Relaxed structures: MoSeTe

The Se and Te atoms of MoSeTe were arranged in different patterns on the sites that they share. All patterns used one cell of 12 atoms with 8 of these sites, and the atoms and the lattice relaxed.

MoSeTe (C2/m), relaxed in rev-vdW-DF2 (VASP):
{"group": "C2/m", "cell": {"a": 5.921, "b": 3.418, "c": 13.557, "beta": 90.0}, "sites": [["Mo", "4i", 0.1666, 0.5, 0.7653], ["Se", "4i", 0.1667, 0.5, 0.1149], ["Te", "4i", 0.1667, 0.5, 0.3728]]}

MoSeTe (Amm2), relaxed in rev-vdW-DF2 (VASP):
{"group": "Amm2", "cell": {"a": 13.537, "b": 3.415, "c": 5.917}, "sites": [["Mo", "2a", 0, 0, 0.3344], ["Mo", "2b", 0.5, 0, 0.6671], ["Se", "4c", 0.3788, 0, 0.3338], ["Te", "4c", 0.1375, 0, 0.6676]]}
